Relaxed structures: Pb2SnSe3

In Pb2SnSe3, one Se atom in 12 (site 3 of 4) was replaced by S or I. All runs used one cell of 24 atoms, in which the atoms and the lattice relaxed.

Pb2SnSe3 (P2/m), relaxed in PBEsol (our DFT code):
{"group": "P2/m", "cell": {"a": 6.06, "b": 6.037, "c": 9.558, "beta": 108.09}, "sites": [["Pb", "1b", 0, 0.5, 0], ["Pb", "1d", 0.5, 0, 0], ["Pb", "2n", 0.3334, 0.5, 0.6661], ["Se", "1a", 0, 0, 0], ["Se", "1e", 0.5, 0.5, 0], ["Se", "2m", 0.3281, 0, 0.6602], ["Se", "2n", 0.1665, 0.5, 0.3331], ["Sn", "2m", 0.1649, 0, 0.3325]]}

Pb2SnSe3 (P2/m), relaxed in r2SCAN (VASP):
{"group": "P2/m", "cell": {"a": 6.175, "b": 6.122, "c": 9.708, "beta": 108.33}, "sites": [["Pb", "1b", 0, 0.5, 0], ["Pb", "1d", 0.5, 0, 0], ["Pb", "2n", 0.3356, 0.5, 0.6651], ["Se", "1a", 0, 0, 0], ["Se", "1e", 0.5, 0.5, 0], ["Se", "2m", 0.3058, 0, 0.6625], ["Se", "2n", 0.1641, 0.5, 0.3331], ["Sn", "2m", 0.146, 0, 0.331]]}

Pb2SnSe3 (P2/m), relaxed in HSE06 (our DFT code):
{"group": "P2/m", "cell": {"a": 6.193, "b": 6.146, "c": 9.725, "beta": 108.5}, "sites": [["Pb", "1b", 0, 0.5, 0], ["Pb", "1d", 0.5, 0, 0], ["Pb", "2n", 0.3389, 0.5, 0.6647], ["Se", "1a", 0, 0, 0], ["Se", "1e", 0.5, 0.5, 0], ["Se", "2m", 0.3712, 0, 0.6665], ["Se", "2n", 0.1739, 0.5, 0.3331], ["Sn", "2m", 0.1837, 0, 0.3318]]}

Pb2SnSe3 (P2/m), relaxed in HISS+SOC (our DFT code):
{"group": "P2/m", "cell": {"a": 6.139, "b": 6.096, "c": 9.647, "beta": 108.36}, "sites": [["Pb", "1b", 0, 0.5, 0], ["Pb", "1d", 0.5, 0, 0], ["Pb", "2n", 0.3335, 0.5, 0.6656], ["Se", "1a", 0, 0, 0], ["Se", "1e", 0.5, 0.5, 0], ["Se", "2m", 0.3031, 0, 0.664], ["Se", "2n", 0.1654, 0.5, 0.3332], ["Sn", "2m", 0.1415, 0, 0.3304]]}

S substituting for Se (site 3 of 4) in Pb2SnSe3 (P2/m), 1 in 12, relaxed in PBEsol (our DFT code):
24
Lattice="6.0662 0.0159 6.0206 -6.0662 -0.0159 6.0206 3.0092 -9.0697 0" pbc="T T T"
Se -0.012 -9.054 3.01
Se 3.022 -6.032 3.01
Se 0.017 -3.019 3.009
Pb 3.005 -3.041 3.009
Pb -0.023 -0.024 3.015
Pb -0.048 -6.062 3.059
Se -3.038 -9.006 6.021
Se 3.023 -9.013 6.021
Sn -3.136 -6.115 6.021
Sn 2.858 -6.095 6.021
S 0.127 -5.918 6.021
Se 6.151 -5.941 6.021
Sn -0.054 -3.144 6.021
Sn 6.003 -3.061 6.021
Se -2.94 -3.013 6.021
Se 3.124 -3.032 6.021
Pb -3.057 -0.033 6.021
Pb 2.993 -0.034 6.021
Se -0.012 -9.054 9.031
Pb -0.048 -6.062 8.982
Se 3.022 -6.032 9.031
Se 0.017 -3.019 9.032
Pb 3.005 -3.041 9.032
Pb -0.023 -0.024 9.026

S substituting for Se (site 3 of 4) in Pb2SnSe3 (P2/m), 1 in 12, relaxed in r2SCAN (VASP) (doubtful: the cells may differ in a second way, such as a distortion that only some of them made, so their differences needn't come from the stated change):
24
Lattice="6.1693 0.0657 6.1062 -6.1693 -0.0657 6.1062 2.9864 -9.2217 0" pbc="T T T"
Se -0.083 -9.201 3.054
Pb -0.126 -6.207 3.1
Se 3.024 -6.107 3.052
Se -0.002 -3.067 3.052
Pb 3.009 -3.124 3.05
Pb -0.049 -0.063 3.057
Se -3.188 -9.124 6.106
Se 2.974 -9.046 6.106
Sn -3.283 -6.307 6.106
Sn 2.831 -6.217 6.106
S 0.135 -5.982 6.106
Se 6.256 -5.97 6.106
Sn -0.088 -3.268 6.106
Sn 6.055 -3.129 6.106
Se -2.911 -3.05 6.106
Se 3.25 -2.994 6.106
Pb -3.111 -0.123 6.106
Pb 3.034 -0.043 6.106
Pb -0.126 -6.207 9.112
Se -0.083 -9.201 9.158
Se 3.024 -6.107 9.16
Se -0.002 -3.067 9.16
Pb 3.009 -3.124 9.162
Pb -0.049 -0.063 9.155

S substituting for Se (site 3 of 4) in Pb2SnSe3 (P2/m), 1 in 12, relaxed in HSE06 (our DFT code) (doubtful: the cells may differ in a second way, such as a distortion that only some of them made, so their differences needn't come from the stated change):
24
Lattice="6.16 0.05 6.1235 -6.16 -0.05 6.1235 3.0053 -9.2159 0" pbc="T T T"
Se -0.058 -9.204 3.064
Pb -0.09 -6.18 3.109
Se 3.02 -6.117 3.06
Se -0.025 -3.079 3.061
Pb 3.034 -3.124 3.06
Pb -0.052 -0.051 3.067
Se 2.932 -9.048 6.123
Se 9.095 -9.009 6.123
Sn -3.268 -6.274 6.123
Sn 2.836 -6.192 6.123
S 0.157 -5.978 6.123
Se 6.263 -5.991 6.123
Sn -0.078 -3.257 6.123
Sn 6.062 -3.129 6.123
Se -2.873 -3.045 6.123
Se 3.28 -3 6.123
Pb -3.068 -0.112 6.123
Pb 3.069 -0.045 6.123
Pb -0.09 -6.18 9.138
Se -0.058 -9.204 9.183
Se 3.02 -6.117 9.187
Se -0.025 -3.079 9.186
Pb 3.034 -3.124 9.187
Pb -0.052 -0.051 9.18

S substituting for Se (site 3 of 4) in Pb2SnSe3 (P2/m), 1 in 12, relaxed in HISS+SOC (our DFT code) (doubtful: the cells may differ in a second way, such as a distortion that only some of them made, so their differences needn't come from the stated change):
24
Lattice="6.1439 0.108 6.0904 -6.1439 -0.108 6.0904 2.9103 -9.1776 0" pbc="T T T"
Se -0.123 -9.142 3.047
Se 2.989 -6.038 3.044
Pb 2.956 -3.14 3.043
Se 0.002 -3.026 3.044
Pb -0.204 -6.233 3.08
Pb -0.079 -0.1 3.05
Se -3.288 -9.1 6.09
Se 2.849 -8.968 6.09
Sn -3.336 -6.333 6.09
Sn 2.747 -6.193 6.09
S 0.115 -5.922 6.09
Se 6.205 -5.879 6.09
Sn -0.112 -3.273 6.09
Sn 6.009 -3.077 6.09
Se -2.874 -3.05 6.09
Se 3.259 -2.939 6.09
Pb -3.069 -0.194 6.09
Pb 3.049 -0.06 6.09
Se -0.123 -9.142 9.134
Pb -0.204 -6.233 9.1
Se 2.989 -6.038 9.137
Pb 2.956 -3.14 9.137
Se 0.002 -3.026 9.137
Pb -0.079 -0.1 9.131

I substituting for Se (site 3 of 4) in Pb2SnSe3 (P2/m), 1 in 12, relaxed in PBEsol (our DFT code):
24
Lattice="6.1081 -0.1021 6.0894 -6.1081 0.1021 6.0894 3.2072 -9.2349 0" pbc="T T T"
Pb 0.103 -6.102 2.903
Se 0.152 -9.174 3.049
Pb 3.212 -9.223 3.035
Se 3.153 -6.171 3.044
Se 0.056 -3.051 3.048
Pb 3.114 -3.117 3.05
Se 3.21 -9.193 6.089
Se 6.186 -6.202 6.089
Sn -3.14 -6.103 6.089
I 0.076 -6.116 6.089
Sn 3.311 -6.12 6.089
Se -3.015 -3.153 6.089
Se 3.099 -3.177 6.089
Sn 6.173 -3.06 6.089
Sn 0.097 -2.804 6.089
Pb -3.064 -0.197 6.089
Pb 3.068 -0.124 6.089
Se 6.113 -0.128 6.089
Se 0.152 -9.174 9.13
Pb 3.212 -9.223 9.144
Se 3.153 -6.171 9.135
Se 0.056 -3.051 9.131
Pb 3.114 -3.117 9.129
Pb 0.103 -6.102 9.276

I substituting for Se (site 3 of 4) in Pb2SnSe3 (P2/m), 1 in 12, relaxed in r2SCAN (VASP):
24
Lattice="6.2002 -0.0789 6.1706 -6.2002 0.0789 6.1706 3.2182 -9.3624 0" pbc="T T T"
Pb 0.076 -6.142 2.937
Pb 3.24 -9.317 3.076
Se 3.163 -6.254 3.083
Se 0.049 -3.099 3.083
Pb 3.165 -3.128 3.092
Se -3.086 0.026 3.091
I 0.017 -6.272 6.171
Se 6.226 -6.341 6.171
Sn -3.249 -6.159 6.171
Sn 3.343 -6.16 6.171
Se -3.222 -3.229 6.171
Se 3.023 -3.226 6.171
Sn 6.314 -3.043 6.171
Sn 0.175 -2.848 6.171
Pb -3.069 -0.221 6.171
Se 6.226 -0.167 6.171
Pb 3.155 -0.1 6.171
Se 0.028 -0.031 6.171
Pb 3.165 -3.128 9.25
Pb 3.24 -9.317 9.265
Se 3.163 -6.254 9.258
Se 0.049 -3.099 9.258
Se -3.086 0.026 9.251
Pb 0.076 -6.142 9.404

I substituting for Se (site 3 of 4) in Pb2SnSe3 (P2/m), 1 in 12, relaxed in HSE06 (our DFT code):
24
Lattice="6.1866 0.0371 6.1774 -6.1866 -0.0371 6.1774 3.0374 -9.2699 0" pbc="T T T"
Pb -0.025 -6.132 2.941
Pb 3.059 -9.233 3.081
Se 3.037 -6.175 3.087
Se -0.013 -3.091 3.087
Pb 3.099 -3.061 3.095
Se -3.093 -0.028 3.094
Sn -3.346 -6.191 6.177
I -0.063 -6.234 6.177
Se 6.127 -6.191 6.177
Sn 3.227 -6.082 6.177
Se -3.263 -3.27 6.177
Se 2.96 -3.157 6.177
Sn 6.233 -2.92 6.177
Sn 0.102 -2.834 6.177
Pb -3.086 -0.279 6.177
Se 0.024 -0.018 6.177
Pb 3.123 -0.044 6.177
Se 6.207 -0.039 6.177
Pb 3.059 -9.233 9.274
Se 3.037 -6.175 9.268
Se -0.013 -3.091 9.268
Pb 3.099 -3.061 9.26
Se -3.093 -0.028 9.261
Pb -0.025 -6.132 9.414
